Relaxed structures: CdZn2S3

Films of CdZn2S3 with (11-20) faces were cut to different thicknesses. Each has the bulk's composition, and bare surfaces. Indices refer to the conventional cell of the ordered crystal (R3m). The in-plane lattice was held at the bulk's, and all atoms relaxed.

CdZn2S3 (R3m), relaxed in HSE06:
{"group": "R3m", "cell": {"a": 3.934, "c": 29.192}, "sites": [["Cd", "3a", 0, 0, 0.9986], ["S", "3a", 0, 0, 0.4723], ["S", "3a", 0, 0, 0.7004], ["S", "3a", 0, 0, 0.9118], ["Zn", "3a", 0, 0, 0.5528], ["Zn", "3a", 0, 0, 0.7806]]}

CdZn2S3 (R3m), relaxed in r2SCAN+D4:
{"group": "R3m", "cell": {"a": 3.891, "c": 29.049}, "sites": [["Cd", "3a", 0, 0, 0.9982], ["S", "3a", 0, 0, 0.4725], ["S", "3a", 0, 0, 0.7012], ["S", "3a", 0, 0, 0.9115], ["Zn", "3a", 0, 0, 0.5526], ["Zn", "3a", 0, 0, 0.7808]]}

The (11-20) surface of CdZn2S3 (R3m), 3.9 Å film, relaxed in HSE06:
12
Lattice="9.9924 -0.0087 0 -1.5428 6.6365 0 0 0 14.9404" pbc="T T F"
S 7.673 5.251 6.17
S 5.719 0.052 6.482
S 1.578 3.864 6.456
Zn 5.595 5.003 7.039
Cd -0.767 3.646 7.183
Zn 2.152 5.94 7.163
Cd 0.004 0.328 7.757
Zn 2.924 2.622 7.778
Zn 6.366 1.685 7.901
S 2.35 0.546 8.484
S 4.948 3.37 8.458
S 8.445 1.933 8.77

The (11-20) surface of CdZn2S3 (R3m), 3.9 Å film, relaxed in PBEsol:
12
Lattice="9.8943 0 0 -1.5219 6.5467 0 0 0 14.9404" pbc="T T F"
S 7.595 5.173 6.155
S 5.666 0.051 6.471
S 1.564 3.83 6.45
Zn 5.55 4.935 7.058
Cd -0.757 3.589 7.207
Zn 2.137 5.881 7.176
Cd 0.004 0.315 7.733
Zn 2.898 2.607 7.764
Zn 6.311 1.662 7.882
S 2.325 0.557 8.49
S 4.905 3.324 8.469
S 8.356 1.9 8.786

The (11-20) surface of CdZn2S3 (R3m), 3.9 Å film, relaxed in r2SCAN:
12
Lattice="9.9724 0.0019 0 -1.5327 6.5928 0 0 0 14.9404" pbc="T T F"
S 7.65 5.214 6.154
S 5.708 0.058 6.489
S 1.583 3.848 6.463
Zn 5.592 4.978 7.044
Cd -0.762 3.62 7.203
Zn 2.162 5.911 7.171
Cd 0.004 0.324 7.738
Zn 2.928 2.614 7.77
Zn 6.358 1.682 7.897
S 2.349 0.552 8.477
S 4.942 3.355 8.452
S 8.416 1.918 8.787

The (11-20) surface of CdZn2S3 (R3m), 3.9 Å film, relaxed in r2SCAN+D4:
12
Lattice="9.9404 0.0043 0 -1.5262 6.5649 0 0 0 14.9404" pbc="T T F"
S 7.627 5.194 6.145
S 5.687 0.075 6.476
S 1.583 3.822 6.45
Zn 5.571 4.966 7.04
Cd -0.758 3.597 7.198
Zn 2.157 5.883 7.165
Cd 0.005 0.315 7.743
Zn 2.92 2.6 7.775
Zn 6.335 1.684 7.901
S 2.346 0.539 8.49
S 4.924 3.357 8.465
S 8.39 1.911 8.796

The (11-20) surface of CdZn2S3 (R3m), 5.8 Å film, relaxed in HSE06:
18
Lattice="9.9924 -0.0087 0 -1.5428 6.6365 0 0 0 16.8807" pbc="T T F"
S 7.725 5.428 6.213
S 1.711 3.746 6.433
S 5.732 0.184 6.461
Cd -0.728 3.607 6.703
Zn 5.592 5.069 6.856
Zn 2.181 5.909 6.901
S 2.425 0.481 8.44
Zn 6.154 1.39 8.44
S 8.464 1.973 8.44
Zn 2.6 2.9 8.44
S 4.96 3.469 8.44
Cd 8.361 6.524 8.44
Zn 5.592 5.069 10.025
Zn 2.181 5.909 9.98
Cd -0.728 3.607 10.178
S 5.732 0.184 10.42
S 1.711 3.746 10.448
S 7.725 5.428 10.668

The (11-20) surface of CdZn2S3 (R3m), 5.8 Å film, relaxed in PBEsol:
18
Lattice="9.8943 0 0 -1.5219 6.5467 0 0 0 16.8807" pbc="T T F"
S 7.642 5.381 6.21
S 1.709 3.683 6.44
S 5.674 0.189 6.472
Cd -0.71 3.59 6.757
Zn 5.547 5.011 6.906
Zn 2.176 5.816 6.952
S 2.39 0.483 8.44
Zn 6.094 1.36 8.44
S 8.368 1.945 8.44
Zn 2.573 2.87 8.44
S 4.909 3.406 8.44
Cd 8.276 6.425 8.44
Zn 2.176 5.816 9.928
Zn 5.547 5.011 9.974
Cd -0.71 3.59 10.124
S 5.674 0.189 10.408
S 1.709 3.683 10.44
S 7.642 5.381 10.67

The (11-20) surface of CdZn2S3 (R3m), 5.8 Å film, relaxed in r2SCAN:
18
Lattice="9.9724 0.0019 0 -1.5327 6.5928 0 0 0 16.8807" pbc="T T F"
S 7.698 5.407 6.204
S 1.725 3.72 6.44
S 5.715 0.189 6.472
Cd -0.715 3.597 6.721
Zn 5.587 5.049 6.881
Zn 2.193 5.866 6.931
S 2.418 0.483 8.44
Zn 6.142 1.385 8.44
S 8.433 1.965 8.44
Zn 2.604 2.886 8.44
S 4.952 3.446 8.44
Cd 8.345 6.478 8.44
Zn 2.193 5.866 9.949
Zn 5.587 5.049 10
Cd -0.715 3.597 10.16
S 5.715 0.189 10.409
S 1.725 3.72 10.441
S 7.698 5.407 10.677

The (11-20) surface of CdZn2S3 (R3m), 5.8 Å film, relaxed in r2SCAN+D4:
18
Lattice="9.9404 0.0043 0 -1.5262 6.5649 0 0 0 16.8807" pbc="T T F"
S 7.677 5.391 6.199
S 1.726 3.694 6.437
S 5.694 0.202 6.468
Cd -0.711 3.574 6.718
Zn 5.57 5.036 6.878
Zn 2.186 5.84 6.929
S 2.409 0.476 8.44
Zn 6.118 1.385 8.44
S 8.404 1.957 8.44
Zn 2.597 2.871 8.44
S 4.936 3.442 8.44
Cd 8.319 6.445 8.44
Zn 5.57 5.036 10.002
Zn 2.186 5.84 9.952
Cd -0.711 3.574 10.163
S 5.694 0.202 10.413
S 1.726 3.694 10.444
S 7.677 5.391 10.682

The (11-20) surface of CdZn2S3 (R3m), 7.8 Å film, relaxed in HSE06:
24
Lattice="9.9924 -0.0087 0 -1.5428 6.6365 0 0 0 18.8211" pbc="T T F"
S 7.706 5.377 6.093
S 1.702 3.807 6.428
S 5.761 0.162 6.48
Cd -0.723 3.645 6.793
Zn 5.622 5.056 6.915
Zn 2.214 5.932 7.017
Cd 8.399 6.591 8.185
Zn 2.648 2.904 8.335
Zn 6.205 1.421 8.368
S 2.435 0.52 8.473
S 8.496 1.994 8.49
S 4.97 3.459 8.452
S 1.664 3.838 10.348
S 7.724 5.312 10.331
S 5.742 0.141 10.369
Zn 5.434 4.739 10.453
Zn 1.876 6.222 10.486
Cd 9.17 3.273 10.636
Zn 2.986 2.614 11.804
Zn 6.393 1.738 11.906
Cd 0.049 0.327 12.028
S 4.989 3.48 12.341
S 2.474 0.489 12.393
S 8.477 2.058 12.728

The (11-20) surface of CdZn2S3 (R3m), 7.8 Å film, relaxed in PBEsol:
24
Lattice="9.8943 0 0 -1.5219 6.5467 0 0 0 18.8211" pbc="T T F"
S 7.622 5.315 6.096
S 5.707 0.17 6.507
S 1.697 3.751 6.456
Cd -0.706 3.626 6.87
Zn 5.581 5 6.971
Zn 2.213 5.845 7.074
Cd 8.322 6.498 8.183
Zn 6.144 1.396 8.391
Zn 2.619 2.876 8.361
S 2.407 0.522 8.483
S 8.403 1.966 8.515
S 4.92 3.405 8.466
S 1.646 3.795 10.338
S 7.642 5.239 10.306
S 5.681 0.132 10.355
Zn 5.383 4.67 10.43
Zn 1.858 6.15 10.46
Cd 9.083 3.225 10.638
Zn 2.974 2.572 11.747
Zn 6.342 1.726 11.851
Cd 0.055 0.353 11.951
S 4.946 3.443 12.314
S 2.458 0.478 12.365
S 8.383 2.042 12.726

The (11-20) surface of CdZn2S3 (R3m), 7.8 Å film, relaxed in r2SCAN:
24
Lattice="9.9724 0.0019 0 -1.5327 6.5928 0 0 0 18.8211" pbc="T T F"
S 7.676 5.348 6.082
S 1.713 3.785 6.446
S 5.747 0.168 6.502
Cd -0.713 3.636 6.825
Zn 5.62 5.035 6.941
Zn 2.229 5.891 7.051
Cd 8.391 6.551 8.174
Zn 2.65 2.893 8.347
Zn 6.194 1.416 8.383
S 2.433 0.523 8.477
S 8.467 1.985 8.504
S 4.962 3.439 8.455
S 1.667 3.82 10.344
S 7.701 5.282 10.318
S 5.728 0.142 10.366
Zn 5.427 4.712 10.438
Zn 1.884 6.189 10.474
Cd 9.157 3.254 10.647
Zn 2.995 2.595 11.77
Zn 6.386 1.739 11.881
Cd 0.054 0.339 11.996
S 4.981 3.464 12.319
S 2.479 0.488 12.375
S 8.442 2.051 12.739

The (11-20) surface of CdZn2S3 (R3m), 7.8 Å film, relaxed in r2SCAN+D4:
24
Lattice="9.9404 0.0043 0 -1.5262 6.5649 0 0 0 18.8211" pbc="T T F"
S 7.654 5.329 6.079
S 1.714 3.761 6.444
S 5.727 0.18 6.5
Cd -0.708 3.615 6.829
Zn 5.602 5.021 6.942
Zn 2.223 5.866 7.052
Cd 8.366 6.521 8.174
Zn 2.642 2.878 8.349
Zn 6.171 1.415 8.385
S 2.425 0.517 8.482
S 8.439 1.978 8.51
S 4.945 3.431 8.459
S 1.662 3.8 10.339
S 7.676 5.26 10.311
S 5.708 0.149 10.362
Zn 5.408 4.698 10.436
Zn 1.879 6.161 10.472
Cd 9.13 3.239 10.647
Zn 2.986 2.583 11.769
Zn 6.365 1.738 11.879
Cd 0.055 0.333 11.992
S 4.964 3.463 12.321
S 2.477 0.478 12.377
S 8.417 2.046 12.742
